MnGaSn (I4/mmm)

The starting structure is a calculated one from the Alexandria database (agm001023124).

GPAW relaxed the cell in PBEsol, with GPAW's PBE PAW data sets, plane waves to 550 eV, Gaussian smearing of 0.1 eV. That geometry also served for the hybrid HSE06 (our DFT code). A copy was also relaxed with the machine-learned potential PET-OMat-S and r2SCAN (our DFT code).

Computing times, on virtual CPUs of a shared AMD EPYC server
Method | k-points | One run
PBEsol (GPAW) | 9×9×9 | not given
r2SCAN (our DFT code) | 9×9×9 | 54 s on 1 CPU
v2-sregTM (VASP) | 9×9×9 | not given
HSE06 (our DFT code) | 9×9×9 | 41 s on 16 CPUs
PET-OMat-S | n/a | under 1 s on 1 CPU
PBEsol+DMFT (w2dynamics) | 8×8×8 | not given
One run is the wall time to compute the 6-atom cell from scratch, at fixed geometry with those k-points, plus any analysis of its bands, orbitals and charges, which differs between methods. DMFT's k-points and times are for primitive cells, which can have fewer atoms, and one run covers its bands and all the iterations of its loop.

The formation energy's elemental references include antiferromagnetic fcc Mn. HSE06 tends to make a metal's bands too wide and its moments too large, so a GGA is often nearer to measurement. The density of states is a broadened average over interpolated bands, and can be 20% or more from the value at the Fermi level itself. Bulk MnGaSn was computed with parallel spins. At its relaxed geometry under PBEsol, the lower of two antiparallel starts ends about 20 meV per magnetic atom higher, and no other order was tried.

The crystal is tetragonal (I4/mmm). Its primitive cell in fractional coordinates:
a, b, c = 4.075, 4.075, 6.759 Å; α, β, γ = 107.55°, 72.45°, 90°
Mn 0.5 0 0
Mn 0 0.5 0
Ga 0.1299 0.8701 0.7402
Ga 0.8701 0.1299 0.2598
Sn 0.3499 0.6501 0.3003
Sn 0.6501 0.3499 0.6997

Property | Method and value
Formation energy (eV/atom) | PBEsol gives −0.063, PET-OMat-S gives −0.051
Spin moment per atom (μB) | PBEsol gives 0.71, HSE06 gives 1.15, r2SCAN gives 1.15
Volume per atom (Å³) | PBEsol gives 16.92, PET-OMat-S gives 17.83
Bulk modulus (GPa) | PET-OMat-S gives 58
Density of states at E_F (states/eV per atom) | PBEsol gives 0.55, HSE06 gives 0.35, r2SCAN gives 0.44

It has no band gap in PBEsol, and the states at the Fermi level are mainly Mn d. It has none in HSE06 either. LDA in the program VASP disagrees on the density of states at E_F, giving 0.79 states/eV per atom. Dynamical mean-field theory (PBEsol+DMFT in w2dynamics; U = 6 eV and J = 0.76 eV on Mn d) describes the paramagnet at 600 K. Such results depend on U and J. The paramagnet is a bad metal, in which d electrons of Mn scatter too strongly to form quasiparticles, so it has no mass enhancement. It has unscreened d moments of up to 2.3 μB.

At 0 K, r2SCAN finds no imaginary vibration at the zone centre.